Relaxed structures: Na2OsRuF12

In Na2OsRuF12, every Na atom was replaced by Li, K or Rb. Each began in the structure of Na2OsRuF12, and the atoms and the lattice relaxed within its symmetry.

Na2OsRuF12 (C2), spin-polarized, relaxed in PBEsol (VASP):
{"group": "C2", "cell": {"a": 11.217, "b": 9.021, "c": 5.228, "beta": 117.75}, "sites": [["F", "4c", 0.11, 0.227, 0.4621], ["F", "4c", 0.1101, 0.5871, 0.4051], ["F", "4c", 0.1105, 0.0821, 0.9022], ["F", "4c", 0.1107, 0.4388, 0.9646], ["F", "4c", 0.1107, 0.9327, 0.4676], ["F", "4c", 0.1115, 0.7328, 0.9628], ["Na", "4c", 0.245, 0.2494, 0.2462], ["Os", "2a", 0, 0.5868, 0], ["Ru", "2b", 0, 0.0802, 0.5]]}
